Relaxed structures: CoCu2Al

Biaxial strain was applied to CoCu2Al in the (001) plane. Positive strain is tensile. Indices refer to the conventional cell of the ordered crystal (Immm). The atoms and the rest of the lattice relaxed, so that the only stress is the imposed one.

CoCu2Al (Immm), -0.75% biaxial strain in the (001) plane, relaxed in PBEsol (VASP):
{"group": "Immm", "cell": {"a": 2.764, "b": 3.962, "c": 8.337}, "sites": [["Al", "2b", 0, 0.5, 0.5], ["Co", "2d", 0, 0.5, 0], ["Cu", "4i", 0, 0, 0.2522]]}

CoCu2Al (Immm), +0.75% biaxial strain in the (001) plane, relaxed in PBEsol (VASP):
{"group": "Immm", "cell": {"a": 2.806, "b": 4.022, "c": 8.259}, "sites": [["Al", "2b", 0, 0.5, 0.5], ["Co", "2d", 0, 0.5, 0], ["Cu", "4i", 0, 0, 0.2521]]}

CoCu2Al (Immm), +1.5% biaxial strain in the (001) plane, relaxed in PBEsol (VASP):
{"group": "Immm", "cell": {"a": 2.827, "b": 4.052, "c": 8.22}, "sites": [["Al", "2b", 0, 0.5, 0.5], ["Co", "2d", 0, 0.5, 0], ["Cu", "4i", 0, 0, 0.252]]}

CoCu2Al (Immm), +1.5% biaxial strain in the (001) plane, other dimensions held, relaxed in PBEsol (VASP):
{"group": "Immm", "cell": {"a": 2.827, "b": 4.052, "c": 8.298}, "sites": [["Al", "2b", 0, 0.5, 0.5], ["Co", "2d", 0, 0.5, 0], ["Cu", "4i", 0, 0, 0.2524]]}
